Cubic Nb4Co4SnPb3 from first principles

This crystal was derived from NbCoSn (F-43m) by replacing 75% of the Sn by Pb in an ordered pattern.

The geometry is from PBEsol (VASP, 450 eV cutoff) under symmetry constraints. Single-point runs followed with rSCAN (GPAW).

Computing times, on virtual CPUs of a shared server
Method | k-points | One run
PBEsol (VASP) | 4×4×4 | not given
rSCAN (GPAW) | 4×4×4 | 7.5 min on 2 CPUs
One run is the wall time to compute the 12-atom cell from scratch, at fixed geometry with those k-points, plus any analysis of its bands, orbitals and charges, which differs between methods.

The properties listed below are for a state with no moment on Co. Spin-orbit coupling is left out of the properties listed below, though the crystal holds Pb.

data_Nb4Co4SnPb3
_symmetry_space_group_name_H-M 'P-43m'
_symmetry_Int_Tables_number 215
_cell_length_a 5.956
_cell_length_b 5.956
_cell_length_c 5.956
_cell_angle_alpha 90
_cell_angle_beta 90
_cell_angle_gamma 90
loop_
_atom_site_label
_atom_site_fract_x
_atom_site_fract_y
_atom_site_fract_z
Co1 0.2528 0.2528 0.7472
Nb1 0 0.5 0.5
Nb2 0 0 0
Pb1 0 0 0.5
Sn1 0.5 0.5 0.5

Property | Method and value
Band gap (eV) | PBEsol gives 0.95, rSCAN gives 1.08
Formation energy (eV/atom) | PBEsol gives −0.104
Volume per atom (Å³) | PBEsol gives 17.60
Bulk modulus (GPa) | PBEsol gives 164
Harmonic-mean electron mass (m_e) | PBEsol gives 1.334
Shear modulus (GPa) | PBEsol gives 71
Debye temperature from elasticity (K) | PBEsol gives 331

In PBEsol the gap is indirect; the valence edge is mainly Co d; the conduction edge is mainly Co d and Nb d.

At 0 K, PBEsol finds no imaginary vibration at the zone centre.